Tetragonal GdFe9Ge2 from first principles

The starting structure is that of SmCo9Si2 (I41/amd), with Sm replaced by Gd, Co replaced by Fe, and Si replaced by Ge.

Method
VASP relaxed the atoms and the lattice in PBE+U, with PBE PAW potentials (Fe_pv, Ge_d, Gd), a 520 eV cutoff, Gaussian smearing of 0.1 eV, U = 6 eV on Gd f and 5×5×5 k-points along the computed cell's own vectors. The spins are collinear and spin–orbit coupling is left out, so no moment has an orbital part. An atom's moment is the part within a sphere round it, so the atoms' moments needn't add up to the cell's. In a test, such moments on V to Ni lay typically 0.2 to 0.4 μB from measured ordered moments. In a test, a search of spin orders like the one below ended with antiparallel spins for three in four known antiferromagnets, and with parallel ones for seven in eight ferromagnets.

Computing times, on virtual CPUs of a shared Intel Xeon server
Method | k-points | Work | Runs | Total CPU time
PBE+U (VASP) | 5×5×5 | 1 cell of 24 atoms, relaxed | 4 | 8.6 h
A total includes any relaxation, mostly from another method's geometry, and further runs for band edges, spin states, other properties or references, whose cells and meshes can differ.

The PBE+U formation energy is against the pure elements, each relaxed by the same method, and has no fitted corrections. In a test on known compounds, such values lay typically 0.05 eV per atom from measured enthalpies, and over 0.18 in one case of ten. It doesn't show whether the crystal is stable against other compounds.

Structure
The crystal is tetragonal (I41/amd). Its 24-atom cell in JSON:
{"lattice_angstrom": [[-5.0683, 5.0683, 3.1558], [5.0683, -5.0683, 3.1558], [5.0683, 5.0683, -3.1558]], "species": ["Fe", "Fe", "Fe", "Fe", "Fe", "Fe", "Fe", "Fe", "Fe", "Fe", "Fe", "Fe", "Fe", "Fe", "Fe", "Fe", "Fe", "Fe", "Ge", "Ge", "Ge", "Ge", "Gd", "Gd"], "fractional": [[0.0, 0.0, 0.0], [0.0098, 0.6787, 0.0813], [0.5974, 0.9285, 0.9187], [0.6785, 0.2598, 0.8311], [0.1526, 0.5713, 0.8311], [0.7402, 0.3215, 0.1689], [0.4287, 0.8474, 0.1689], [0.0715, 0.4026, 0.0813], [0.3213, 0.4026, 0.3311], [0.7402, 0.5713, 0.4187], [0.1526, 0.3215, 0.5813], [0.0715, 0.9902, 0.6689], [0.5974, 0.6787, 0.6689], [0.0098, 0.9285, 0.3311], [0.4287, 0.2598, 0.5813], [0.6785, 0.8474, 0.4187], [0.3213, 0.9902, 0.9187], [0.75, 0.25, 0.5], [0.875, 0.125, 0.25], [0.375, 0.125, 0.25], [0.875, 0.125, 0.75], [0.875, 0.625, 0.75], [0.5, 0.5, 0.0], [0.25, 0.75, 0.5]]}

Spin moments in μB, in the same order of atoms:
PBE+U: 2.29 2.18 2.18 2.18 2.18 2.18 2.18 2.18 2.18 2.18 2.18 2.18 2.18 2.18 2.18 2.18 2.18 2.29 −0.14 −0.14 −0.14 −0.14 −7.04 −7.04

Results
Property | Method and value
Net spin moment of the 24-atom cell | PBE+U gives 23.22 μB
Formation energy | PBE+U gives −0.111 eV/atom
Volume | PBE+U gives 13.51 Å³ per atom

In PBE+U the state given has antiparallel spins that don't cancel, and no gap or one of under 0.1 eV. Its spins started with sizes of 3 μB on Fe and 7 μB on Gd. The crystal was first relaxed from a start with the spin of Gd opposed to those of the 3d metals, and one other pattern of signs was then tried at that geometry. The first state is the one given. The other had parallel spins, with a net moment of 51.49 μB for this cell, and lay 24 meV per atom of Fe or Gd above it. An order that wasn't tried may lie lower. The relaxation kept the symmetry of the atoms and their starting spins. Any distortions of under 0.02 Å were then averaged out.